Relaxed structures: Ga8Te4SeS3

In Ga8Te4SeS3, one Te atom in 8 (site 4 of 4) was replaced by P, Br or Bi. All runs used one cell of 32 atoms, in which the atoms and the lattice relaxed.

Ga8Te4SeS3 (Pm), relaxed in r2SCAN+D3(BJ):
{"group": "Pm", "cell": {"a": 6.655, "b": 3.862, "c": 16.499, "beta": 90.54}, "sites": [["Ga", "1a", 0.3319, 0, 0.1837], ["Ga", "1a", 0.3471, 0, 0.3315], ["Ga", "1a", 0.6378, 0, 0.6686], ["Ga", "1a", 0.6529, 0, 0.8149], ["Ga", "1b", 0.1645, 0.5, 0.8145], ["Ga", "1b", 0.1662, 0.5, 0.6674], ["Ga", "1b", 0.8436, 0.5, 0.3308], ["Ga", "1b", 0.8564, 0.5, 0.1837], ["S", "1a", 0.3183, 0, 0.6083], ["S", "1a", 0.6787, 0, 0.3864], ["S", "1b", 0.1752, 0.5, 0.1253], ["Se", "1b", 0.1824, 0.5, 0.3998], ["Te", "1a", 0.3243, 0, 0.8996], ["Te", "1a", 0.676, 0, 0.1032], ["Te", "1b", 0.8161, 0.5, 0.5886], ["Te", "1b", 0.8285, 0.5, 0.8938]]}

Ga8Te4SeS3 (Pm), relaxed in rVV10:
{"group": "Pm", "cell": {"a": 6.808, "b": 3.954, "c": 16.437, "beta": 90.64}, "sites": [["Ga", "1a", 0.3333, 0, 0.1825], ["Ga", "1a", 0.3488, 0, 0.3339], ["Ga", "1a", 0.6352, 0, 0.6666], ["Ga", "1a", 0.6512, 0, 0.8165], ["Ga", "1b", 0.1639, 0.5, 0.6655], ["Ga", "1b", 0.164, 0.5, 0.8163], ["Ga", "1b", 0.8457, 0.5, 0.3322], ["Ga", "1b", 0.8585, 0.5, 0.1815], ["S", "1a", 0.3162, 0, 0.6051], ["S", "1a", 0.6807, 0, 0.3888], ["S", "1b", 0.1765, 0.5, 0.1223], ["Se", "1b", 0.1848, 0.5, 0.4041], ["Te", "1a", 0.323, 0, 0.9034], ["Te", "1a", 0.6771, 0, 0.0997], ["Te", "1b", 0.8133, 0.5, 0.585], ["Te", "1b", 0.8279, 0.5, 0.8967]]}

Ga8Te4SeS3 (Pm), relaxed in r2SCAN+D4:
{"group": "Pm", "cell": {"a": 6.661, "b": 3.866, "c": 16.565, "beta": 90.55}, "sites": [["Ga", "1a", 0.1639, 0, 0.8143], ["Ga", "1a", 0.1656, 0, 0.6676], ["Ga", "1a", 0.8439, 0, 0.3307], ["Ga", "1a", 0.8567, 0, 0.1839], ["Ga", "1b", 0.3325, 0.5, 0.1841], ["Ga", "1b", 0.3477, 0.5, 0.3314], ["Ga", "1b", 0.6375, 0.5, 0.6686], ["Ga", "1b", 0.6527, 0.5, 0.8145], ["S", "1a", 0.1756, 0, 0.126], ["S", "1b", 0.3178, 0.5, 0.6089], ["S", "1b", 0.6793, 0.5, 0.386], ["Se", "1a", 0.1828, 0, 0.3994], ["Te", "1a", 0.8157, 0, 0.5889], ["Te", "1a", 0.8279, 0, 0.8932], ["Te", "1b", 0.3241, 0.5, 0.8988], ["Te", "1b", 0.6764, 0.5, 0.1037]]}

Ga8Te4SeS3 (Pm), relaxed in HSE06+D3(BJ):
{"group": "Pm", "cell": {"a": 6.595, "b": 3.826, "c": 16.026, "beta": 90.53}, "sites": [["Ga", "1a", 0.1663, 0, 0.8169], ["Ga", "1a", 0.1673, 0, 0.6655], ["Ga", "1a", 0.8446, 0, 0.3325], ["Ga", "1a", 0.8579, 0, 0.1811], ["Ga", "1b", 0.3312, 0.5, 0.1802], ["Ga", "1b", 0.346, 0.5, 0.3324], ["Ga", "1b", 0.6363, 0.5, 0.6679], ["Ga", "1b", 0.651, 0.5, 0.8184], ["S", "1a", 0.1756, 0, 0.119], ["S", "1b", 0.3182, 0.5, 0.6039], ["S", "1b", 0.6783, 0.5, 0.3892], ["Se", "1a", 0.183, 0, 0.4038], ["Te", "1a", 0.8157, 0, 0.5858], ["Te", "1a", 0.8298, 0, 0.8989], ["Te", "1b", 0.3225, 0.5, 0.9061], ["Te", "1b", 0.6764, 0.5, 0.0983]]}

P substituting for Te (site 4 of 4) in Ga8Te4SeS3 (Pm), 1 in 8, relaxed in r2SCAN+D3(BJ):
32
Lattice="-6.5936 -3.8308 0.0188 6.5936 -3.8308 -0.0188 -0.0506 -3.8308 16.2934" pbc="T T T"
Te -2.143 -5.744 1.691
Te -2.143 -1.918 1.691
S 1.14 -3.831 2.045
S -5.449 -3.831 2.074
Ga -0.971 -7.662 3.035
Ga -4.42 -5.751 3.04
Ga 2.174 -5.742 3.022
Ga -0.968 -3.831 3.045
Ga -1.07 -7.662 5.465
Ga -4.334 -5.754 5.48
Ga 2.259 -5.739 5.461
Ga -1.067 -3.831 5.478
S -2.156 -5.745 6.4
S 4.438 -5.747 6.382
Se 1.166 -7.662 6.582
Se 1.158 -3.831 6.61
Te -1.232 -7.662 9.552
P -1.217 -3.831 9.701
S -4.5 -5.745 9.896
S 2.094 -5.748 9.877
Ga 4.284 -5.901 10.733
Ga 0.898 -3.831 10.731
Ga 1.08 -7.662 10.779
Ga -2.31 -5.591 10.752
Ga 1.044 -7.662 13.209
Ga 4.282 -5.758 13.167
Ga -2.312 -5.734 13.186
Ga 1.033 -3.831 13.176
Te 2.102 -9.584 14.64
Te -1.188 -7.662 14.568
Te 5.418 -7.662 14.584
Te 2.102 -5.739 14.64

P substituting for Te (site 4 of 4) in Ga8Te4SeS3 (Pm), 1 in 8, relaxed in rVV10:
32
Lattice="-6.7362 -3.9179 0.0239 6.7362 -3.9179 -0.0239 -0.0642 -3.9179 16.2834" pbc="T T T"
Te -2.188 -5.873 1.637
Te -2.188 -1.962 1.637
S -5.566 -3.918 2.029
S 1.165 -3.918 1.996
Ga -0.988 -7.836 2.999
Ga -4.512 -5.882 3.017
Ga 2.224 -5.872 2.993
Ga -0.985 -3.918 3.015
Ga -1.089 -7.836 5.477
Ga -4.426 -5.884 5.508
Ga 2.31 -5.869 5.484
Ga -1.087 -3.918 5.499
S -2.2 -5.876 6.434
S 4.536 -5.878 6.41
Se 1.197 -7.836 6.632
Se 1.188 -3.918 6.663
Te -1.278 -7.836 9.504
P -1.265 -3.918 9.631
S 2.121 -5.883 9.828
S -4.615 -5.87 9.852
Ga 4.362 -6.045 10.691
Ga -2.374 -5.709 10.715
Ga 0.889 -3.918 10.696
Ga 1.086 -7.836 10.754
Ga 1.058 -7.836 13.236
Ga -2.378 -5.864 13.202
Ga 4.359 -5.89 13.178
Ga 1.05 -3.918 13.193
Te -1.227 -7.836 14.61
Te 5.526 -7.836 14.623
Te 2.135 -9.804 14.694
Te 2.135 -5.868 14.694

P substituting for Te (site 4 of 4) in Ga8Te4SeS3 (Pm), 1 in 8, relaxed in r2SCAN+D4:
32
Lattice="-6.5982 -3.8332 0.0194 6.5982 -3.8332 -0.0194 -0.0519 -3.8332 16.3493" pbc="T T T"
Te -2.145 -5.748 1.706
Te -2.145 -1.919 1.706
S -5.453 -3.833 2.094
S 1.141 -3.833 2.065
Ga 2.177 -5.745 3.039
Ga -0.972 -7.666 3.051
Ga -4.422 -5.754 3.058
Ga -0.97 -3.833 3.06
Ga -1.07 -7.666 5.482
Ga -4.336 -5.757 5.498
Ga 2.262 -5.743 5.479
Ga -1.068 -3.833 5.495
S 4.442 -5.751 6.398
S -2.157 -5.749 6.418
Se 1.167 -7.666 6.599
Se 1.159 -3.833 6.626
Te -1.234 -7.666 9.587
P -1.22 -3.833 9.741
S 2.093 -5.751 9.918
S -4.505 -5.748 9.937
Ga 1.078 -7.666 10.817
Ga 4.286 -5.904 10.77
Ga -2.313 -5.596 10.789
Ga 0.897 -3.833 10.77
Ga 1.042 -7.666 13.249
Ga 4.284 -5.761 13.206
Ga -2.314 -5.739 13.225
Ga 1.031 -3.833 13.217
Te -1.19 -7.666 14.609
Te 5.419 -7.666 14.623
Te 2.103 -9.59 14.678
Te 2.103 -5.743 14.678

Br substituting for Te (site 4 of 4) in Ga8Te4SeS3 (Pm), 1 in 8, relaxed in r2SCAN+D3(BJ) (doubtful: the k-mesh, or the interpolation on it, may be too coarse):
32
Lattice="-6.6778 -3.8581 0.0112 6.6778 -3.8581 -0.0112 -0.0331 -3.8581 16.3841" pbc="T T T"
Te -2.177 -5.787 1.699
Te -2.177 -1.929 1.699
S 1.149 -3.858 2.035
S -5.528 -3.858 2.057
Ga -0.978 -7.716 3.02
Ga -4.496 -5.791 3.013
Ga 2.182 -5.783 3.002
Ga -0.974 -3.858 3.02
Ga -1.087 -7.716 5.449
Ga 2.284 -5.78 5.443
Ga -1.082 -3.858 5.449
Ga -4.394 -5.794 5.454
S -2.189 -5.783 6.368
S 4.489 -5.791 6.357
Se 1.171 -7.716 6.558
Se 1.162 -3.858 6.581
Te -1.186 -7.716 9.525
S -4.539 -5.773 9.875
S 2.139 -5.801 9.864
Br -1.205 -3.858 9.861
Ga 1.116 -7.716 10.878
Ga -2.484 -5.917 10.949
Ga 4.194 -5.657 10.938
Ga 1.284 -3.858 10.915
Ga 1.069 -7.716 13.311
Ga 1.096 -3.858 13.344
Ga -2.335 -5.794 13.367
Ga 4.343 -5.78 13.355
Te 5.519 -7.716 14.626
Te 2.133 -9.629 14.735
Te -1.159 -7.716 14.664
Te 2.133 -5.803 14.735

Br substituting for Te (site 4 of 4) in Ga8Te4SeS3 (Pm), 1 in 8, relaxed in rVV10 (doubtful: the k-mesh, or the interpolation on it, may be too coarse):
32
Lattice="-6.8349 -3.9486 0.0236 6.8349 -3.9486 -0.0236 -0.0642 -3.9486 16.3469" pbc="T T T"
Te -2.244 -5.92 1.638
Te -2.244 -1.977 1.638
S -5.671 -3.949 2.006
S 1.161 -3.949 1.975
Ga -1.01 -7.897 2.971
Ga -4.613 -5.927 2.985
Ga 2.222 -5.919 2.961
Ga -1.006 -3.949 2.981
Ga -1.114 -7.897 5.453
Ga -4.5 -5.93 5.48
Ga 2.335 -5.916 5.457
Ga -1.111 -3.949 5.464
S -2.247 -5.917 6.394
S 4.588 -5.929 6.371
Se 1.201 -7.897 6.595
Se 1.19 -3.949 6.621
Te -1.236 -7.897 9.441
S -4.661 -5.914 9.808
S 2.174 -5.932 9.785
Br -1.257 -3.949 9.771
Ga 1.123 -7.897 10.819
Ga -2.551 -6.047 10.903
Ga 4.284 -5.798 10.879
Ga 1.274 -3.949 10.865
Ga 1.077 -7.897 13.306
Ga -2.411 -5.919 13.384
Ga 4.423 -5.927 13.361
Ga 1.07 -3.949 13.361
Te -1.205 -7.897 14.684
Te 5.616 -7.897 14.672
Te 2.158 -9.859 14.759
Te 2.158 -5.935 14.759

Br substituting for Te (site 4 of 4) in Ga8Te4SeS3 (Pm), 1 in 8, relaxed in r2SCAN+D4 (doubtful: the k-mesh, or the interpolation on it, may be too coarse):
32
Lattice="-6.6826 -3.8609 0.0109 6.6826 -3.8609 -0.0109 -0.0322 -3.8609 16.4438" pbc="T T T"
Te -2.18 -5.792 1.715
Te -2.18 -1.93 1.715
S -5.532 -3.861 2.076
S 1.15 -3.861 2.055
Ga -0.98 -7.722 3.037
Ga -4.499 -5.795 3.03
Ga 2.184 -5.787 3.02
Ga -0.977 -3.861 3.035
Ga -1.089 -7.722 5.467
Ga -4.397 -5.798 5.473
Ga 2.286 -5.785 5.462
Ga -1.084 -3.861 5.466
S -2.191 -5.787 6.385
S 4.492 -5.796 6.374
Se 1.171 -7.722 6.576
Se 1.162 -3.861 6.597
Te -1.185 -7.722 9.563
S -4.54 -5.778 9.919
S 2.142 -5.805 9.908
Br -1.204 -3.861 9.903
Ga 1.117 -7.722 10.919
Ga -2.482 -5.922 10.989
Ga 4.2 -5.661 10.978
Ga 1.286 -3.861 10.958
Ga 1.069 -7.722 13.355
Ga -2.334 -5.799 13.409
Ga 4.348 -5.783 13.398
Ga 1.097 -3.861 13.389
Te -1.159 -7.722 14.71
Te 5.522 -7.722 14.669
Te 2.136 -9.636 14.776
Te 2.136 -5.807 14.776

Bi substituting for Te (site 4 of 4) in Ga8Te4SeS3 (Pm), 1 in 8, relaxed in r2SCAN+D3(BJ) (doubtful: the k-mesh, or the interpolation on it, may be too coarse):
32
Lattice="-6.7074 -3.7959 0.0489 6.7074 -3.7959 -0.0489 -0.1209 -3.7959 16.6758" pbc="T T T"
Te -2.194 -5.694 1.735
Te -2.194 -1.897 1.735
S -5.553 -3.796 2.114
S 1.155 -3.796 2.071
Ga 2.217 -5.696 3.035
Ga -0.966 -7.592 3.061
Ga -4.49 -5.691 3.084
Ga -0.968 -3.796 3.059
Ga -1.064 -7.592 5.49
Ga -4.403 -5.689 5.522
Ga 2.305 -5.699 5.474
Ga -1.067 -3.796 5.485
S -2.188 -5.696 6.417
S 4.52 -5.692 6.368
Se 1.188 -7.592 6.632
Se 1.192 -3.796 6.618
Bi -1.258 -3.796 9.555
Te -1.338 -7.592 9.904
S 2.059 -5.707 10.214
S -4.648 -5.681 10.263
Ga 0.937 -3.796 11.125
Ga 1.013 -7.592 11.16
Ga 4.175 -5.837 11.17
Ga -2.533 -5.55 11.219
Ga 0.972 -7.592 13.591
Ga -2.449 -5.672 13.634
Ga 4.259 -5.715 13.585
Ga 0.991 -3.796 13.562
Te -1.252 -7.592 14.946
Te 5.491 -7.592 14.933
Te 2.08 -9.487 15.025
Te 2.08 -5.696 15.025

Bi substituting for Te (site 4 of 4) in Ga8Te4SeS3 (Pm), 1 in 8, relaxed in rVV10 (doubtful: the k-mesh, or the interpolation on it, may be too coarse):
32
Lattice="-6.8644 -3.8834 0.057 6.8644 -3.8834 -0.057 -0.1443 -3.8834 16.6087" pbc="T T T"
Te -2.249 -5.828 1.675
Te -2.249 -1.939 1.675
S 1.181 -3.883 2.013
S -5.686 -3.883 2.066
Ga -0.986 -7.767 3.021
Ga 2.268 -5.828 2.999
Ga -0.989 -3.883 3.007
Ga -4.597 -5.822 3.056
Ga -1.087 -7.767 5.5
Ga -4.51 -5.819 5.547
Ga 2.355 -5.831 5.49
Ga -1.091 -3.883 5.481
S -2.239 -5.825 6.436
S 4.625 -5.826 6.379
Se 1.218 -7.767 6.68
Se 1.22 -3.883 6.661
Bi -1.321 -3.883 9.447
Te -1.387 -7.767 9.799
S 2.088 -5.841 10.113
S -4.776 -5.809 10.17
Ga 0.931 -3.883 11.032
Ga 1.016 -7.767 11.078
Ga 4.245 -5.966 11.092
Ga -2.619 -5.684 11.149
Ga 1.007 -3.883 13.522
Ga 0.982 -7.767 13.561
Ga -2.529 -5.808 13.616
Ga 4.335 -5.842 13.559
Te -1.289 -7.767 14.945
Te 5.611 -7.767 14.91
Te 2.108 -9.706 15.029
Te 2.108 -5.827 15.029

Bi substituting for Te (site 4 of 4) in Ga8Te4SeS3 (Pm), 1 in 8, relaxed in r2SCAN+D4 (doubtful: the k-mesh, or the interpolation on it, may be too coarse):
32
Lattice="-6.7116 -3.7987 0.0506 6.7116 -3.7987 -0.0506 -0.1246 -3.7987 16.7451" pbc="T T T"
Te -2.199 -5.699 1.752
Te -2.199 -1.899 1.752
S -5.559 -3.799 2.137
S 1.153 -3.799 2.092
Ga -0.97 -7.597 3.079
Ga -4.495 -5.696 3.104
Ga 2.217 -5.7 3.053
Ga -0.973 -3.799 3.076
Ga -1.068 -7.597 5.509
Ga -4.406 -5.694 5.544
Ga 2.305 -5.703 5.493
Ga -1.071 -3.799 5.504
S -2.19 -5.7 6.437
S 4.522 -5.697 6.386
Se 1.186 -7.597 6.649
Se 1.19 -3.799 6.636
Bi -1.26 -3.799 9.602
Te -1.34 -7.597 9.952
S -4.653 -5.685 10.318
S 2.058 -5.711 10.268
Ga 1.011 -7.597 11.212
Ga 4.177 -5.841 11.217
Ga 0.934 -3.799 11.175
Ga -2.534 -5.555 11.268
Ga 0.97 -7.597 13.643
Ga 4.262 -5.719 13.634
Ga 0.988 -3.799 13.614
Ga -2.449 -5.677 13.685
Te -1.255 -7.597 15
Te 5.492 -7.597 14.985
Te 2.082 -9.495 15.074
Te 2.082 -5.7 15.074

Bi substituting for Te (site 4 of 4) in Ga8Te4SeS3 (Pm), 1 in 8, relaxed in HSE06+D3(BJ):
32
Lattice="-6.6508 -3.7768 0.0608 6.6508 -3.7768 -0.0608 -0.1539 -3.7768 16.0827" pbc="T T T"
Te -2.177 -5.666 1.59
Te -2.177 -1.888 1.59
S -5.505 -3.777 1.945
S 1.149 -3.777 1.889
Ga -0.949 -7.554 2.903
Ga -4.458 -5.662 2.922
Ga 2.193 -5.668 2.861
Ga -0.95 -3.777 2.899
Ga -1.041 -7.554 5.331
Ga 2.283 -5.67 5.303
Ga -1.044 -3.777 5.324
Ga -4.368 -5.66 5.364
S -2.163 -5.667 6.244
S 4.488 -5.663 6.183
Se 1.188 -7.554 6.476
Se 1.192 -3.777 6.458
Bi -1.294 -3.777 9.16
Te -1.376 -7.554 9.501
S -4.651 -5.656 9.83
S 2 -5.674 9.769
Ga 0.971 -7.554 10.722
Ga 4.094 -5.806 10.749
Ga 0.902 -3.777 10.696
Ga -2.556 -5.525 10.81
Ga 0.96 -3.777 13.13
Ga 0.943 -7.554 13.152
Ga 4.184 -5.689 13.162
Ga -2.467 -5.642 13.223
Te -1.273 -7.554 14.494
Te 5.415 -7.554 14.474
Te 2.013 -9.44 14.584
Te 2.013 -5.667 14.584
